Relaxed structures: Ga4NP2As

In Ga4NP2As, one P atom in 8 (site 2 of 2) was replaced by O, Se or Te. All runs used one cell of 32 atoms, in which the atoms and the lattice relaxed.

Ga4NP2As (Cm), relaxed in r2SCAN+rVV10:
{"group": "Cm", "cell": {"a": 12.273, "b": 3.72, "c": 6.448, "beta": 100.49}, "sites": [["As", "2a", 0.0639, 0, 0.6882], ["Ga", "2a", 0.0028, 0.5, 0.4563], ["Ga", "2a", 0.0103, 0, 0.0425], ["Ga", "2a", 0.224, 0.5, 0.2442], ["Ga", "2a", 0.2634, 0, 0.7522], ["N", "2a", 0.0611, 0.5, 0.1884], ["P", "2a", 0.3076, 0, 0.4215], ["P", "2a", 0.3169, 0.5, 0.9568]]}

Ga4NP2As (Cm), relaxed in HSE06:
{"group": "Cm", "cell": {"a": 12.326, "b": 3.739, "c": 6.469, "beta": 100.5}, "sites": [["As", "2a", 0.064, 0, 0.6877], ["Ga", "2a", 0.003, 0.5, 0.4563], ["Ga", "2a", 0.01, 0, 0.0417], ["Ga", "2a", 0.2237, 0.5, 0.245], ["Ga", "2a", 0.2636, 0, 0.7525], ["N", "2a", 0.0612, 0.5, 0.1886], ["P", "2a", 0.3076, 0, 0.4212], ["P", "2a", 0.3169, 0.5, 0.957]]}

O substituting for P (site 2 of 2) in Ga4NP2As (Cm), 1 in 8, relaxed in r2SCAN:
32
Lattice="5.0564 -1.8525 6.2978 6.1597 5.5515 0.0148 -1.106 7.403 6.2812" pbc="T T T"
Ga 2.69 1.674 1.442
As 5.059 5.552 1.972
Ga 5.534 3.701 3.418
Ga 5.473 7.404 3.441
P 1.694 1.817 3.546
P 7.904 3.742 3.574
P 1.708 5.578 3.723
Ga 2.562 3.658 4.718
Ga 8.699 5.581 4.771
Ga 2.497 7.396 4.953
N 4.479 0.089 5.1
N 4.5 3.703 5.104
N 4.462 7.383 5.158
Ga 4.946 1.871 6.015
Ga 4.972 5.538 6.025
Ga 4.957 9.24 6.015
P 7.238 1.802 6.58
P 7.249 5.553 6.599
P 7.246 9.298 6.57
O 1.485 7.4 6.684
Ga 1.598 5.723 7.72
Ga 7.719 3.682 7.899
Ga 7.683 7.423 7.915
As 3.928 9.247 8.244
As 3.9 1.849 8.256
As 3.935 5.556 8.253
Ga 4.409 3.688 9.706
Ga 4.415 7.411 9.71
P 6.745 7.364 10.032
Ga 7.601 9.271 11.023
N 9.535 9.177 11.396
Ga 3.834 5.558 12.221

O substituting for P (site 2 of 2) in Ga4NP2As (Cm), 1 in 8, relaxed in PBEsol:
32
Lattice="5.0085 -1.8515 6.2716 6.1189 5.5444 -0.0006 -1.117 7.3965 6.2716" pbc="T T T"
Ga 2.623 1.67 1.428
As 5.048 5.548 1.954
Ga 5.478 3.69 3.402
Ga 5.422 7.392 3.442
P 1.674 1.802 3.551
P 7.839 3.731 3.55
P 1.686 5.566 3.702
Ga 2.532 3.648 4.702
Ga 8.658 5.555 4.751
Ga 2.446 7.389 4.92
N 4.479 0.057 5.099
N 4.458 3.694 5.088
N 4.403 7.376 5.151
Ga 4.907 1.869 5.981
Ga 4.916 5.528 5.987
Ga 4.905 9.23 5.983
P 7.187 1.808 6.544
P 7.182 9.279 6.536
P 7.188 5.545 6.561
O 1.285 7.393 6.621
Ga 1.529 5.719 7.692
Ga 7.663 3.682 7.861
Ga 7.615 7.409 7.879
As 3.872 1.839 8.229
As 3.878 5.565 8.212
As 3.859 9.23 8.206
Ga 4.352 3.691 9.665
Ga 4.369 7.408 9.68
P 6.69 7.379 9.999
Ga 7.557 9.283 10.996
N 9.489 9.205 11.37
Ga 3.863 5.555 12.215

O substituting for P (site 2 of 2) in Ga4NP2As (Cm), 1 in 8, relaxed in r2SCAN+rVV10:
32
Lattice="5.0315 -1.8478 6.2741 6.1344 5.536 0.0103 -1.107 7.3833 6.2624" pbc="T T T"
Ga 2.664 1.668 1.434
As 5.048 5.537 1.958
Ga 5.507 3.689 3.403
Ga 5.446 7.383 3.431
P 1.684 1.809 3.537
P 7.868 3.73 3.557
P 1.699 5.562 3.708
Ga 2.548 3.646 4.701
Ga 8.667 5.561 4.754
Ga 2.477 7.376 4.935
N 4.469 0.078 5.089
N 4.478 3.691 5.086
N 4.436 7.363 5.143
Ga 4.922 1.866 5.991
Ga 4.943 5.52 5.998
Ga 4.93 9.214 5.991
P 7.21 9.27 6.544
P 7.205 1.799 6.553
P 7.214 5.537 6.572
O 1.434 7.38 6.65
Ga 1.574 5.708 7.691
Ga 7.688 3.673 7.868
Ga 7.645 7.401 7.886
As 3.883 1.843 8.227
As 3.909 5.544 8.219
As 3.899 9.219 8.212
Ga 4.385 3.681 9.669
Ga 4.392 7.391 9.675
P 6.714 7.349 9.998
Ga 7.571 9.252 10.987
N 9.501 9.165 11.361
Ga 3.83 5.544 12.184

Se substituting for P (site 2 of 2) in Ga4NP2As (Cm), 1 in 8, relaxed in r2SCAN:
32
Lattice="5.026 -1.8822 6.3544 6.1736 5.6481 -0.0239 -1.1482 7.532 6.3801" pbc="T T T"
Ga 2.707 2.001 1.648
As 5.037 5.645 1.986
Ga 5.509 3.76 3.444
Ga 5.529 7.54 3.423
P 1.712 1.888 3.708
P 7.875 3.771 3.686
P 1.706 5.635 3.689
Ga 2.609 7.53 4.685
Ga 2.549 3.771 4.831
Ga 8.704 5.656 4.802
N 4.489 3.766 5.149
N 4.499 7.527 5.133
N 4.477 -0.002 5.153
Ga 4.938 5.64 6.037
Ga 4.923 9.417 6.04
Ga 4.916 1.892 6.061
P 7.221 1.894 6.63
P 7.227 5.651 6.64
P 7.223 9.405 6.628
Se 1.054 7.532 6.675
Ga 7.674 3.772 7.927
Ga 7.678 7.528 7.926
Ga 1.551 5.531 8.031
As 3.893 1.889 8.35
As 3.925 5.651 8.342
As 3.93 9.406 8.351
Ga 4.359 3.767 9.818
Ga 4.351 7.522 9.83
P 6.728 7.54 10.04
Ga 7.555 9.408 11.176
N 9.503 9.42 11.5
Ga 9.799 11.298 12.388

Se substituting for P (site 2 of 2) in Ga4NP2As (Cm), 1 in 8, relaxed in PBEsol:
32
Lattice="5.0142 -1.8782 6.3378 6.1612 5.6353 -0.0257 -1.1477 7.5148 6.3649" pbc="T T T"
Ga 2.699 1.996 1.644
As 5.026 5.632 1.979
Ga 5.496 3.749 3.437
Ga 5.515 7.524 3.417
P 1.705 1.883 3.703
P 7.855 3.765 3.68
P 1.697 5.619 3.684
Ga 2.603 7.513 4.673
Ga 2.548 3.762 4.819
Ga 8.69 5.644 4.791
N 4.47 0 5.146
N 4.482 3.756 5.141
N 4.491 7.511 5.126
Ga 4.904 1.887 6.038
Ga 4.926 5.628 6.011
Ga 4.911 9.394 6.014
P 7.203 1.89 6.605
P 7.21 5.638 6.617
P 7.205 9.383 6.603
Se 1.05 7.515 6.653
Ga 7.649 3.763 7.906
Ga 7.653 7.511 7.905
Ga 1.543 5.519 8.012
As 3.884 1.885 8.325
As 3.922 5.638 8.316
As 3.928 9.383 8.325
Ga 4.345 3.758 9.796
Ga 4.337 7.504 9.81
P 6.706 7.525 10.017
Ga 7.542 9.388 11.147
N 9.484 9.397 11.475
Ga 9.777 11.272 12.353

Se substituting for P (site 2 of 2) in Ga4NP2As (Cm), 1 in 8, relaxed in r2SCAN+rVV10:
32
Lattice="5.0093 -1.8763 6.3313 6.1553 5.6303 -0.0256 -1.1467 7.5082 6.3587" pbc="T T T"
Ga 2.697 1.994 1.641
As 5.023 5.627 1.976
Ga 5.492 3.747 3.431
Ga 5.511 7.516 3.41
P 1.706 1.881 3.695
P 7.851 3.76 3.672
P 1.699 5.616 3.678
Ga 2.6 7.506 4.671
Ga 2.542 3.759 4.816
Ga 8.679 5.639 4.786
N 4.465 -0.001 5.138
N 4.476 3.753 5.133
N 4.486 7.503 5.118
Ga 4.898 1.885 6.037
Ga 4.92 5.623 6.012
Ga 4.905 9.387 6.015
P 7.196 1.888 6.603
P 7.202 5.633 6.614
P 7.197 9.375 6.601
Se 1.047 7.508 6.65
Ga 7.647 3.76 7.898
Ga 7.65 7.504 7.897
Ga 1.543 5.515 8.003
As 3.879 1.883 8.318
As 3.913 5.634 8.31
As 3.918 9.376 8.318
Ga 4.343 3.755 9.783
Ga 4.336 7.499 9.796
P 6.704 7.517 10.005
Ga 7.532 9.379 11.137
N 9.474 9.389 11.461
Ga 9.767 11.263 12.342

Se substituting for P (site 2 of 2) in Ga4NP2As (Cm), 1 in 8, relaxed in HSE06:
32
Lattice="5.0378 -1.885 6.3656 6.1872 5.6551 -0.0237 -1.149 7.5396 6.3888" pbc="T T T"
Ga 2.709 2.001 1.649
As 5.049 5.652 1.989
Ga 5.539 7.55 3.432
Ga 5.52 3.767 3.454
P 1.716 1.888 3.716
P 7.894 3.774 3.696
P 1.71 5.641 3.697
Ga 2.62 7.537 4.694
Ga 2.563 3.775 4.838
Ga 8.732 5.662 4.811
N 4.51 7.534 5.144
N 4.489 0.002 5.163
N 4.5 3.778 5.158
Ga 4.95 5.647 6.043
Ga 4.932 9.423 6.048
Ga 4.926 1.895 6.064
P 7.237 1.895 6.636
P 7.244 5.656 6.646
P 7.239 9.414 6.634
Se 1.057 7.539 6.681
Ga 7.691 3.776 7.94
Ga 7.696 7.535 7.939
Ga 1.553 5.537 8.042
As 3.903 1.892 8.363
As 3.933 5.659 8.355
As 3.939 9.417 8.364
Ga 4.367 3.773 9.838
Ga 4.36 7.534 9.851
P 6.744 7.546 10.058
Ga 7.581 9.414 11.194
N 9.527 9.42 11.52
Ga 9.821 11.307 12.401

Te substituting for P (site 2 of 2) in Ga4NP2As (Cm), 1 in 8, relaxed in r2SCAN:
32
Lattice="5.0494 -1.8926 6.3913 6.2009 5.6798 -0.0227 -1.1512 7.5735 6.4154" pbc="T T T"
Ga 2.754 2.114 1.728
As 5.038 5.675 1.999
Ga 5.573 7.585 3.42
Ga 5.545 3.792 3.473
P 1.722 5.657 3.692
P 1.723 1.928 3.757
P 7.914 3.78 3.751
Ga 2.671 7.57 4.634
Ga 8.731 5.704 4.823
Ga 2.569 3.813 4.878
N 4.549 7.57 5.134
N 4.473 0.026 5.167
N 4.515 3.796 5.18
Ga 4.937 1.903 6.096
Ga 4.966 5.675 6.07
Ga 4.949 9.466 6.068
P 7.252 1.919 6.672
P 7.259 5.683 6.674
Te 1.06 7.574 6.727
P 7.259 9.443 6.671
Ga 7.696 3.8 7.961
Ga 7.713 7.563 7.953
Ga 1.581 5.462 8.152
As 3.908 1.901 8.389
As 3.959 5.664 8.408
As 3.977 9.476 8.41
Ga 4.386 3.773 9.882
Ga 4.357 7.565 9.883
P 6.754 7.574 10.064
Ga 7.572 9.425 11.244
N 9.522 9.432 11.55
Ga 9.751 11.356 12.427

Te substituting for P (site 2 of 2) in Ga4NP2As (Cm), 1 in 8, relaxed in PBEsol:
32
Lattice="5.0364 -1.888 6.3723 6.1876 5.6656 -0.0249 -1.1506 7.554 6.3978" pbc="T T T"
Ga 2.747 2.11 1.725
As 5.027 5.66 1.989
Ga 5.559 7.567 3.409
Ga 5.531 3.78 3.463
P 7.892 3.772 3.746
P 1.713 5.64 3.685
P 1.715 1.924 3.753
Ga 2.667 7.551 4.616
Ga 8.715 5.691 4.809
Ga 2.568 3.804 4.865
N 4.542 7.552 5.123
N 4.465 0.025 5.16
N 4.508 3.784 5.17
Ga 4.953 5.663 6.04
Ga 4.936 9.439 6.039
Ga 4.923 1.899 6.072
P 7.232 1.912 6.645
P 7.24 5.669 6.649
P 7.239 9.421 6.643
Te 1.058 7.555 6.704
Ga 7.67 3.789 7.936
Ga 7.686 7.545 7.928
Ga 1.573 5.446 8.133
As 3.897 1.898 8.362
As 3.956 5.65 8.377
As 3.976 9.448 8.38
Ga 4.371 3.765 9.857
Ga 4.341 7.543 9.86
P 6.729 7.556 10.037
Ga 7.556 9.4 11.211
N 9.5 9.41 11.521
Ga 9.726 11.325 12.386

Te substituting for P (site 2 of 2) in Ga4NP2As (Cm), 1 in 8, relaxed in r2SCAN+rVV10:
32
Lattice="5.0324 -1.8864 6.368 6.1821 5.6613 -0.0242 -1.1494 7.5489 6.3937" pbc="T T T"
Ga 2.745 2.107 1.721
As 5.023 5.656 1.989
Ga 5.555 7.561 3.406
Ga 5.529 3.779 3.46
P 1.716 1.922 3.745
P 7.889 3.769 3.738
P 1.715 5.637 3.681
Ga 2.661 7.546 4.619
Ga 8.705 5.687 4.806
Ga 2.562 3.8 4.863
N 4.536 7.545 5.118
N 4.461 0.029 5.151
N 4.502 3.783 5.164
Ga 4.947 5.659 6.045
Ga 4.931 9.434 6.043
Ga 4.919 1.897 6.071
P 7.226 1.912 6.645
P 7.233 5.665 6.647
P 7.233 9.413 6.644
Te 1.053 7.55 6.703
Ga 7.668 3.787 7.931
Ga 7.686 7.538 7.923
Ga 1.574 5.444 8.124
As 3.895 1.896 8.357
As 3.947 5.646 8.375
As 3.966 9.444 8.377
Ga 4.371 3.76 9.848
Ga 4.341 7.54 9.849
P 6.729 7.55 10.028
Ga 7.548 9.393 11.205
N 9.492 9.4 11.511
Ga 9.716 11.319 12.38

Te substituting for P (site 2 of 2) in Ga4NP2As (Cm), 1 in 8, relaxed in HSE06:
32
Lattice="5.0606 -1.8942 6.4014 6.2137 5.6837 -0.0222 -1.1518 7.5773 6.4232" pbc="T T T"
Ga 2.756 2.114 1.728
As 5.049 5.68 2.001
Ga 5.583 7.592 3.429
Ga 5.555 3.795 3.482
P 1.726 5.66 3.699
P 1.727 1.928 3.764
P 7.931 3.781 3.759
Ga 2.683 7.573 4.641
Ga 8.758 5.706 4.831
Ga 2.583 3.814 4.884
N 4.56 7.574 5.144
N 4.484 0.026 5.177
N 4.526 3.804 5.189
Ga 4.946 1.905 6.102
Ga 4.977 5.679 6.075
Ga 4.958 9.468 6.075
P 7.266 1.919 6.677
P 7.274 5.686 6.679
Te 1.065 7.577 6.732
P 7.274 9.449 6.675
Ga 7.713 3.802 7.972
Ga 7.729 7.567 7.964
Ga 1.583 5.465 8.162
As 3.916 1.905 8.403
As 3.967 5.67 8.418
As 3.985 9.48 8.421
Ga 4.394 3.779 9.9
Ga 4.366 7.57 9.903
P 6.769 7.577 10.081
Ga 7.598 9.428 11.26
N 9.546 9.435 11.57
Ga 9.775 11.359 12.442
